Ba4LiZn (P4/mmm)

Ba4LiZn was built from Ba4AgZn (P4/mmm) by replacing Ag by Li.

How was it computed?
Our DFT code relaxed the cell in r2SCAN, with our DFT code's soft PAW datasets, plane waves to 500 eV, Gaussian smearing of 0.1 eV. A copy was also relaxed with the hybrid HSE06 (our DFT code).

Computing times, on virtual CPUs of a shared AMD EPYC server
Method | k-points | One run
r2SCAN (our DFT code) | 9×9×3 | 60 s on 1 CPU
r2SCAN+SOC (our DFT code) | 9×9×3 | 50 s on 2 CPUs
HSE06 (our DFT code) | 7×7×3 | 56 s on 4 CPUs
HSE03+SOC (our DFT code) | 7×7×3 | 70 s on 16 CPUs
One run is the wall time to compute the 6-atom cell from scratch, at fixed geometry with those k-points, plus any analysis of its bands, orbitals and charges, which differs between methods.

The plasma energy is the unscreened one, from the bands' slopes on the Fermi surface, which was sampled on a fine grid of its own, and not on the k-mesh. It is not the plasmon's energy, which is shifted by transitions between bands. Among metals that have been measured, Drude fits to optical data mostly come within 10% of such values for simple and noble metals. They are up to about 40% lower for transition metals and their compounds, and lower still for strongly correlated ones. The mean over directions is a root mean square. The resistivity is only the part that phonons cause in a perfect, ordered crystal, by the Boltzmann equation with harmonic phonons and no thermal expansion. In tests, half of 74 compounds measured 1.1 to 2 times r2SCAN's value, or 1.2 to 2.1 times PBEsol's, in part from their defects. A quarter measured more, carbides often several times as much, and a few about a third less than was computed. The mean over directions is the inverse of the mean conductivity, and is near a polycrystal's value. HSE06 tends to make a metal's bands too wide and its moments too large, so a GGA is often nearer to measurement.

What does the calculation predict?
Property | Method and value
Formation energy (eV/atom) | r2SCAN gives −0.053, HSE06 gives −0.048
Volume per atom (Å³) | r2SCAN gives 47.09, HSE06 gives 48.10
Resistivity from phonons at 300 K (mean over directions), in μΩ cm | r2SCAN gives 89.8
Drude plasma energy (mean over directions), in eV | r2SCAN gives 2.43

It has no band gap in r2SCAN. It has none in HSE06 or HSE03+SOC either. PBEsol in our DFT code disagrees on the volume per atom, giving 42.63 Å³. VdW-DF-cx in the program VASP disagrees on the volume per atom, giving 42.70 Å³.

What is known of its stability?
At 0 K, r2SCAN finds no imaginary vibration in a supercell of 108 atoms.

Where are the atoms?
data_Ba4LiZn
_symmetry_space_group_name_H-M 'P4/mmm'
_symmetry_Int_Tables_number 123
_cell_length_a 4.246
_cell_length_b 4.246
_cell_length_c 15.673
_cell_angle_alpha 90
_cell_angle_beta 90
_cell_angle_gamma 90
loop_
_atom_site_label
_atom_site_fract_x
_atom_site_fract_y
_atom_site_fract_z
Zn1 0.5 0.5 0.5
Li1 0 0 0
Ba1 0 0 0.3801
Ba2 0.5 0.5 0.1443